Relaxed structures: Rb4STe

One point defect at a time was put into Rb4STe: Rb vacancy (4-fold site); S vacancy. The perfect cell has 24 atoms. Its lattice was held, and the atoms relaxed.

Rb4STe (R-3m), relaxed in PBE (VASP):
{"group": "R-3m", "cell": {"a": 5.823, "c": 28.446}, "sites": [["Rb", "6c", 0, 0, 0.131], ["Rb", "6c", 0, 0, 0.3815], ["S", "3b", 0, 0, 0.5], ["Te", "3a", 0, 0, 0]]}

A neutral Rb vacancy (4-fold site) in Rb4STe (R-3m), 24-atom cell, spin-polarized, relaxed in r2SCAN (VASP):
{"group": "R3m", "cell": {"a": 11.556, "c": 28.297}, "sites": [["Rb", "3a", 0, 0, 0.1358], ["Rb", "3a", 0, 0, 0.38], ["Rb", "3a", 0, 0, 0.8683], ["Rb", "9b", 0.0029, 0.5015, 0.6165], ["Rb", "9b", 0.0043, 0.5021, 0.3812], ["Rb", "9b", 0.1672, 0.3344, 0.4644], ["Rb", "9b", 0.1788, 0.3577, 0.2052], ["S", "3a", 0, 0, 0.4929], ["S", "9b", 0.0037, 0.5019, 0.5001], ["Te", "3a", 0, 0, 0.0012], ["Te", "9b", 0.0039, 0.502, 0.0004]]}

A neutral Rb vacancy (4-fold site) in Rb4STe (R-3m), 24-atom cell, spin-polarized, relaxed in PBE (VASP):
{"group": "R3m", "cell": {"a": 11.645, "c": 28.446}, "sites": [["Rb", "3a", 0, 0, 0.136], ["Rb", "3a", 0, 0, 0.38], ["Rb", "3a", 0, 0, 0.8686], ["Rb", "9b", 0.0019, 0.5009, 0.6168], ["Rb", "9b", 0.0048, 0.5024, 0.3804], ["Rb", "9b", 0.1677, 0.3353, 0.4636], ["Rb", "9b", 0.1804, 0.3608, 0.2063], ["S", "3a", 0, 0, 0.4931], ["S", "9b", 0.0047, 0.5023, 0.5], ["Te", "3a", 0, 0, 0.001], ["Te", "9b", 0.0046, 0.5023, 0.0005]]}

A neutral S vacancy in Rb4STe (R-3m), 24-atom cell, relaxed in r2SCAN (VASP):
{"group": "R-3m", "cell": {"a": 11.556, "c": 28.297}, "sites": [["Rb", "6c", 0, 0, 0.1284], ["Rb", "6c", 0, 0, 0.3807], ["Rb", "18h", 0.0016, 0.5008, 0.6187], ["Rb", "18h", 0.0205, 0.5103, 0.8702], ["S", "9d", 0, 0.5, 0.5], ["Te", "3a", 0, 0, 0], ["Te", "9e", 0, 0.5, 0]]}

A neutral S vacancy in Rb4STe (R-3m), 24-atom cell, relaxed in PBE (VASP):
{"group": "R-3m", "cell": {"a": 11.645, "c": 28.446}, "sites": [["Rb", "6c", 0, 0, 0.1279], ["Rb", "6c", 0, 0, 0.3801], ["Rb", "18h", 0.0015, 0.5007, 0.6191], ["Rb", "18h", 0.0193, 0.5096, 0.8701], ["S", "9d", 0, 0.5, 0.5], ["Te", "3a", 0, 0, 0], ["Te", "9e", 0, 0.5, 0]]}
